Relaxed structures: Cd2Zn2S3Te

Biaxial strain was applied to Cd2Zn2S3Te in the (0001) plane. Positive strain is tensile. Indices refer to the conventional cell of the ordered crystal (R3m). The atoms and the rest of the lattice relaxed, so that the only stress is the imposed one.

Cd2Zn2S3Te (R3m), relaxed in SG4 (VASP):
{"group": "R3m", "cell": {"a": 4.036, "c": 40.626}, "sites": [["Cd", "3a", 0, 0, 0.7614], ["Cd", "3a", 0, 0, 0.9914], ["S", "3a", 0, 0, 0.302], ["S", "3a", 0, 0, 0.5625], ["S", "3a", 0, 0, 0.8226], ["Te", "3a", 0, 0, 0.0598], ["Zn", "3a", 0, 0, 0.245], ["Zn", "3a", 0, 0, 0.5054]]}

Cd2Zn2S3Te (R3m), relaxed in r2SCAN+D4 (our DFT code):
{"group": "R3m", "cell": {"a": 4.056, "c": 40.719}, "sites": [["Cd", "3a", 0, 0, 0.0085], ["Cd", "3a", 0, 0, 0.2389], ["S", "3a", 0, 0, 0.1775], ["S", "3a", 0, 0, 0.4376], ["S", "3a", 0, 0, 0.698], ["Te", "3a", 0, 0, 0.9401], ["Zn", "3a", 0, 0, 0.4946], ["Zn", "3a", 0, 0, 0.7548]]}

Cd2Zn2S3Te (R3m), relaxed in HISS+SOC (our DFT code):
{"group": "R3m", "cell": {"a": 4.067, "c": 40.711}, "sites": [["Cd", "3a", 0, 0, 0.7606], ["Cd", "3a", 0, 0, 0.9915], ["S", "3a", 0, 0, 0.3025], ["S", "3a", 0, 0, 0.5624], ["S", "3a", 0, 0, 0.822], ["Te", "3a", 0, 0, 0.0601], ["Zn", "3a", 0, 0, 0.2455], ["Zn", "3a", 0, 0, 0.5053]]}

Cd2Zn2S3Te (R3m), relaxed in LDA (CP2K):
{"group": "R3m", "cell": {"a": 4.009, "c": 40.313}, "sites": [["Cd", "3a", 0, 0, 0.0086], ["Cd", "3a", 0, 0, 0.2386], ["S", "3a", 0, 0, 0.1772], ["S", "3a", 0, 0, 0.4375], ["S", "3a", 0, 0, 0.6982], ["Te", "3a", 0, 0, 0.9401], ["Zn", "3a", 0, 0, 0.4946], ["Zn", "3a", 0, 0, 0.7552]]}

Cd2Zn2S3Te (R3m), -1% biaxial strain in the (0001) plane, relaxed in r2SCAN (our DFT code):
{"group": "R3m", "cell": {"a": 4.035, "c": 41.128}, "sites": [["Cd", "3a", 0, 0, 0.7613], ["Cd", "3a", 0, 0, 0.9918], ["S", "3a", 0, 0, 0.3018], ["S", "3a", 0, 0, 0.5622], ["S", "3a", 0, 0, 0.8223], ["Te", "3a", 0, 0, 0.0597], ["Zn", "3a", 0, 0, 0.2454], ["Zn", "3a", 0, 0, 0.5056]]}

Cd2Zn2S3Te (R3m), -1% biaxial strain in the (0001) plane, relaxed in PBEsol (our DFT code):
{"group": "R3m", "cell": {"a": 3.997, "c": 40.871}, "sites": [["Cd", "3a", 0, 0, 0.0082], ["Cd", "3a", 0, 0, 0.2385], ["S", "3a", 0, 0, 0.1778], ["S", "3a", 0, 0, 0.4378], ["S", "3a", 0, 0, 0.6981], ["Te", "3a", 0, 0, 0.9404], ["Zn", "3a", 0, 0, 0.4945], ["Zn", "3a", 0, 0, 0.7547]]}

Cd2Zn2S3Te (R3m), -1% biaxial strain in the (0001) plane, relaxed in SG4 (VASP):
{"group": "R3m", "cell": {"a": 3.995, "c": 40.935}, "sites": [["Cd", "3a", 0, 0, 0.0083], ["Cd", "3a", 0, 0, 0.2383], ["S", "3a", 0, 0, 0.1776], ["S", "3a", 0, 0, 0.4378], ["S", "3a", 0, 0, 0.6984], ["Te", "3a", 0, 0, 0.9405], ["Zn", "3a", 0, 0, 0.4944], ["Zn", "3a", 0, 0, 0.7549]]}

Cd2Zn2S3Te (R3m), -1% biaxial strain in the (0001) plane, relaxed in r2SCAN+D4 (our DFT code):
{"group": "R3m", "cell": {"a": 4.016, "c": 41.0}, "sites": [["Cd", "3a", 0, 0, 0.7614], ["Cd", "3a", 0, 0, 0.9919], ["S", "3a", 0, 0, 0.3017], ["S", "3a", 0, 0, 0.5622], ["S", "3a", 0, 0, 0.8223], ["Te", "3a", 0, 0, 0.0596], ["Zn", "3a", 0, 0, 0.2453], ["Zn", "3a", 0, 0, 0.5056]]}

Cd2Zn2S3Te (R3m), -1% biaxial strain in the (0001) plane, relaxed in HISS+SOC (our DFT code):
{"group": "R3m", "cell": {"a": 4.026, "c": 40.975}, "sites": [["Cd", "3a", 0, 0, 0.7609], ["Cd", "3a", 0, 0, 0.9919], ["S", "3a", 0, 0, 0.3022], ["S", "3a", 0, 0, 0.5622], ["S", "3a", 0, 0, 0.8219], ["Te", "3a", 0, 0, 0.0598], ["Zn", "3a", 0, 0, 0.2456], ["Zn", "3a", 0, 0, 0.5054]]}

Cd2Zn2S3Te (R3m), -1% biaxial strain in the (0001) plane, relaxed in LDA (CP2K):
{"group": "R3m", "cell": {"a": 3.969, "c": 40.604}, "sites": [["Cd", "3a", 0, 0, 0.7617], ["Cd", "3a", 0, 0, 0.9918], ["S", "3a", 0, 0, 0.3015], ["S", "3a", 0, 0, 0.5622], ["S", "3a", 0, 0, 0.8226], ["Te", "3a", 0, 0, 0.0597], ["Zn", "3a", 0, 0, 0.245], ["Zn", "3a", 0, 0, 0.5056]]}

Cd2Zn2S3Te (R3m), -2% biaxial strain in the (0001) plane, relaxed in r2SCAN (our DFT code):
{"group": "R3m", "cell": {"a": 3.994, "c": 41.41}, "sites": [["Cd", "3a", 0, 0, 0.0078], ["Cd", "3a", 0, 0, 0.2384], ["S", "3a", 0, 0, 0.1779], ["S", "3a", 0, 0, 0.438], ["S", "3a", 0, 0, 0.6985], ["Te", "3a", 0, 0, 0.9405], ["Zn", "3a", 0, 0, 0.4942], ["Zn", "3a", 0, 0, 0.7545]]}

Cd2Zn2S3Te (R3m), -2% biaxial strain in the (0001) plane, relaxed in PBEsol (our DFT code):
{"group": "R3m", "cell": {"a": 3.957, "c": 41.16}, "sites": [["Cd", "3a", 0, 0, 0.0079], ["Cd", "3a", 0, 0, 0.2382], ["S", "3a", 0, 0, 0.178], ["S", "3a", 0, 0, 0.438], ["S", "3a", 0, 0, 0.6985], ["Te", "3a", 0, 0, 0.9406], ["Zn", "3a", 0, 0, 0.4943], ["Zn", "3a", 0, 0, 0.7546]]}

Cd2Zn2S3Te (R3m), -2% biaxial strain in the (0001) plane, relaxed in SG4 (VASP):
{"group": "R3m", "cell": {"a": 3.955, "c": 41.234}, "sites": [["Cd", "3a", 0, 0, 0.0079], ["Cd", "3a", 0, 0, 0.238], ["S", "3a", 0, 0, 0.1778], ["S", "3a", 0, 0, 0.438], ["S", "3a", 0, 0, 0.6987], ["Te", "3a", 0, 0, 0.9407], ["Zn", "3a", 0, 0, 0.4942], ["Zn", "3a", 0, 0, 0.7547]]}

Cd2Zn2S3Te (R3m), -2% biaxial strain in the (0001) plane, relaxed in r2SCAN+D4 (our DFT code):
{"group": "R3m", "cell": {"a": 3.975, "c": 41.289}, "sites": [["Cd", "3a", 0, 0, 0.0078], ["Cd", "3a", 0, 0, 0.2383], ["S", "3a", 0, 0, 0.1779], ["S", "3a", 0, 0, 0.4381], ["S", "3a", 0, 0, 0.6986], ["Te", "3a", 0, 0, 0.9406], ["Zn", "3a", 0, 0, 0.4942], ["Zn", "3a", 0, 0, 0.7546]]}

Cd2Zn2S3Te (R3m), -2% biaxial strain in the (0001) plane, relaxed in HISS+SOC (our DFT code):
{"group": "R3m", "cell": {"a": 3.986, "c": 41.232}, "sites": [["Cd", "3a", 0, 0, 0.0077], ["Cd", "3a", 0, 0, 0.2388], ["S", "3a", 0, 0, 0.1783], ["S", "3a", 0, 0, 0.438], ["S", "3a", 0, 0, 0.698], ["Te", "3a", 0, 0, 0.9404], ["Zn", "3a", 0, 0, 0.4944], ["Zn", "3a", 0, 0, 0.7543]]}

Cd2Zn2S3Te (R3m), -2% biaxial strain in the (0001) plane, relaxed in LDA (CP2K):
{"group": "R3m", "cell": {"a": 3.929, "c": 40.898}, "sites": [["Cd", "3a", 0, 0, 0.762], ["Cd", "3a", 0, 0, 0.9921], ["S", "3a", 0, 0, 0.3012], ["S", "3a", 0, 0, 0.562], ["S", "3a", 0, 0, 0.8224], ["Te", "3a", 0, 0, 0.0594], ["Zn", "3a", 0, 0, 0.2451], ["Zn", "3a", 0, 0, 0.5058]]}

Cd2Zn2S3Te (R3m), -3% biaxial strain in the (0001) plane, relaxed in r2SCAN (our DFT code):
{"group": "R3m", "cell": {"a": 3.953, "c": 41.715}, "sites": [["Cd", "3a", 0, 0, 0.0075], ["Cd", "3a", 0, 0, 0.238], ["S", "3a", 0, 0, 0.1781], ["S", "3a", 0, 0, 0.4383], ["S", "3a", 0, 0, 0.6989], ["Te", "3a", 0, 0, 0.9408], ["Zn", "3a", 0, 0, 0.494], ["Zn", "3a", 0, 0, 0.7544]]}

Cd2Zn2S3Te (R3m), -3% biaxial strain in the (0001) plane, relaxed in PBEsol (our DFT code):
{"group": "R3m", "cell": {"a": 3.917, "c": 41.449}, "sites": [["Cd", "3a", 0, 0, 0.7621], ["Cd", "3a", 0, 0, 0.9925], ["S", "3a", 0, 0, 0.3012], ["S", "3a", 0, 0, 0.5617], ["S", "3a", 0, 0, 0.8218], ["Te", "3a", 0, 0, 0.0592], ["Zn", "3a", 0, 0, 0.2456], ["Zn", "3a", 0, 0, 0.5059]]}

Cd2Zn2S3Te (R3m), -3% biaxial strain in the (0001) plane, relaxed in SG4 (VASP):
{"group": "R3m", "cell": {"a": 3.915, "c": 41.532}, "sites": [["Cd", "3a", 0, 0, 0.0075], ["Cd", "3a", 0, 0, 0.2377], ["S", "3a", 0, 0, 0.178], ["S", "3a", 0, 0, 0.4383], ["S", "3a", 0, 0, 0.699], ["Te", "3a", 0, 0, 0.9409], ["Zn", "3a", 0, 0, 0.494], ["Zn", "3a", 0, 0, 0.7545]]}

Cd2Zn2S3Te (R3m), -3% biaxial strain in the (0001) plane, relaxed in r2SCAN+D4 (our DFT code):
{"group": "R3m", "cell": {"a": 3.935, "c": 41.598}, "sites": [["Cd", "3a", 0, 0, 0.7621], ["Cd", "3a", 0, 0, 0.9925], ["S", "3a", 0, 0, 0.301], ["S", "3a", 0, 0, 0.5617], ["S", "3a", 0, 0, 0.8219], ["Te", "3a", 0, 0, 0.0592], ["Zn", "3a", 0, 0, 0.2455], ["Zn", "3a", 0, 0, 0.506]]}

Cd2Zn2S3Te (R3m), -3% biaxial strain in the (0001) plane, relaxed in HISS+SOC (our DFT code):
{"group": "R3m", "cell": {"a": 3.945, "c": 41.483}, "sites": [["Cd", "3a", 0, 0, 0.0073], ["Cd", "3a", 0, 0, 0.2386], ["S", "3a", 0, 0, 0.1785], ["S", "3a", 0, 0, 0.4383], ["S", "3a", 0, 0, 0.6983], ["Te", "3a", 0, 0, 0.9406], ["Zn", "3a", 0, 0, 0.4943], ["Zn", "3a", 0, 0, 0.7541]]}

Cd2Zn2S3Te (R3m), -3% biaxial strain in the (0001) plane, relaxed in LDA (CP2K):
{"group": "R3m", "cell": {"a": 3.889, "c": 41.196}, "sites": [["Cd", "3a", 0, 0, 0.7623], ["Cd", "3a", 0, 0, 0.9925], ["S", "3a", 0, 0, 0.3008], ["S", "3a", 0, 0, 0.5617], ["S", "3a", 0, 0, 0.8222], ["Te", "3a", 0, 0, 0.0592], ["Zn", "3a", 0, 0, 0.2453], ["Zn", "3a", 0, 0, 0.506]]}

Cd2Zn2S3Te (R3m), -3% biaxial strain in the (0001) plane, other dimensions held, relaxed in r2SCAN (our DFT code):
{"group": "R3m", "cell": {"a": 3.953, "c": 40.852}, "sites": [["Cd", "3a", 0, 0, 0.0078], ["Cd", "3a", 0, 0, 0.2381], ["S", "3a", 0, 0, 0.1776], ["S", "3a", 0, 0, 0.4379], ["S", "3a", 0, 0, 0.6986], ["Te", "3a", 0, 0, 0.9406], ["Zn", "3a", 0, 0, 0.4943], ["Zn", "3a", 0, 0, 0.7548]]}

Cd2Zn2S3Te (R3m), -3% biaxial strain in the (0001) plane, other dimensions held, relaxed in PBEsol (our DFT code):
{"group": "R3m", "cell": {"a": 3.917, "c": 40.574}, "sites": [["Cd", "3a", 0, 0, 0.7621], ["Cd", "3a", 0, 0, 0.9921], ["S", "3a", 0, 0, 0.3014], ["S", "3a", 0, 0, 0.5621], ["S", "3a", 0, 0, 0.8224], ["Te", "3a", 0, 0, 0.0592], ["Zn", "3a", 0, 0, 0.2451], ["Zn", "3a", 0, 0, 0.5056]]}

Cd2Zn2S3Te (R3m), -3% biaxial strain in the (0001) plane, other dimensions held, relaxed in SG4 (VASP):
{"group": "R3m", "cell": {"a": 3.915, "c": 40.627}, "sites": [["Cd", "3a", 0, 0, 0.0079], ["Cd", "3a", 0, 0, 0.2377], ["S", "3a", 0, 0, 0.1774], ["S", "3a", 0, 0, 0.4379], ["S", "3a", 0, 0, 0.6988], ["Te", "3a", 0, 0, 0.9408], ["Zn", "3a", 0, 0, 0.4944], ["Zn", "3a", 0, 0, 0.755]]}

Cd2Zn2S3Te (R3m), -3% biaxial strain in the (0001) plane, other dimensions held, relaxed in r2SCAN+D4 (our DFT code):
{"group": "R3m", "cell": {"a": 3.935, "c": 40.719}, "sites": [["Cd", "3a", 0, 0, 0.762], ["Cd", "3a", 0, 0, 0.9922], ["S", "3a", 0, 0, 0.3013], ["S", "3a", 0, 0, 0.562], ["S", "3a", 0, 0, 0.8224], ["Te", "3a", 0, 0, 0.0593], ["Zn", "3a", 0, 0, 0.2451], ["Zn", "3a", 0, 0, 0.5057]]}

Cd2Zn2S3Te (R3m), -3% biaxial strain in the (0001) plane, other dimensions held, relaxed in HISS+SOC (our DFT code):
{"group": "R3m", "cell": {"a": 3.945, "c": 40.712}, "sites": [["Cd", "3a", 0, 0, 0.0078], ["Cd", "3a", 0, 0, 0.2385], ["S", "3a", 0, 0, 0.178], ["S", "3a", 0, 0, 0.4379], ["S", "3a", 0, 0, 0.6982], ["Te", "3a", 0, 0, 0.9405], ["Zn", "3a", 0, 0, 0.4945], ["Zn", "3a", 0, 0, 0.7545]]}

Cd2Zn2S3Te (R3m), -3% biaxial strain in the (0001) plane, other dimensions held, relaxed in LDA (CP2K):
{"group": "R3m", "cell": {"a": 3.889, "c": 40.315}, "sites": [["Cd", "3a", 0, 0, 0.7623], ["Cd", "3a", 0, 0, 0.9921], ["S", "3a", 0, 0, 0.301], ["S", "3a", 0, 0, 0.5621], ["S", "3a", 0, 0, 0.8227], ["Te", "3a", 0, 0, 0.0593], ["Zn", "3a", 0, 0, 0.2448], ["Zn", "3a", 0, 0, 0.5056]]}
